Computed properties of Pd5Au (C2/m)

The starting structure is a calculated one from the Alexandria database (agm005545863).

The geometry is from r2SCAN (our DFT code, 500 eV cutoff) under symmetry constraints. Single-point runs followed with the hybrid HSE06 (our DFT code). Values from PBEsol (our DFT code) and the machine-learned potential PET-OMat-S follow a separate relaxation.

Computing times, on virtual CPUs of a shared AMD EPYC server
Method | k-points | One run
r2SCAN (our DFT code) | 9×9×8 | 83 s on 1 CPU
r2SCAN (VASP) | 9×9×8 | not given
PBEsol (our DFT code) | 9×9×8 | 54 s on 1 CPU
mBEEF (VASP) | 9×9×8 | not given
r2SCAN+SOC (our DFT code) | 9×9×8 | 1.7 min on 2 CPUs
HSE12s (our DFT code) | 9×9×8 | 60 s on 8 CPUs
HSE06 (our DFT code) | 9×9×8 | 55 s on 8 CPUs
PET-OMat-S | n/a | under 1 s on 1 CPU
One run is the wall time to compute the 6-atom cell from scratch, at fixed geometry with those k-points, plus any analysis of its bands, orbitals and charges, which differs between methods.

HSE06 tends to make a metal's bands too wide and its moments too large, so a GGA is often nearer to measurement. The density of states is a broadened average over interpolated bands, and can be 20% or more from the value at the Fermi level itself.

The crystal is monoclinic (C2/m). Its primitive cell in extended XYZ format, in Å:
6
Lattice="2.4145 -4.1788 -0.0011 2.4145 4.1788 -0.0011 -1.6077 0 4.5629" pbc="T T T"
Pd 0 0 0
Pd 2.414 -1.406 -0.001
Pd 2.414 1.406 -0.001
Pd 1.611 -2.788 2.28
Pd 1.611 2.788 2.28
Au 1.611 0 2.28

Property | r2SCAN | HSE06 | PBEsol | PET-OMat-S
Formation energy (eV/atom) | −0.032 | n/a | −0.022 | −0.034
Volume per atom (Å³) | 15.34 | n/a | 14.94 | 15.74
Bulk modulus (GPa) | n/a | n/a | 200 | 159
Density of states at E_F (states/eV per atom) | 1.71 | 1.23 | 1.81 | n/a
Shear modulus (GPa) | n/a | n/a | 51 | 34
Debye temperature from elasticity (K) | n/a | n/a | 265 | 218
Highest phonon at Γ (cm⁻¹) | n/a | n/a | 223 | 202

It has no band gap in r2SCAN, and the states at the Fermi level are mainly Pd d. It has none in HSE12s or HSE06 either.

At 0 K, PBEsol finds no imaginary vibration at the zone centre.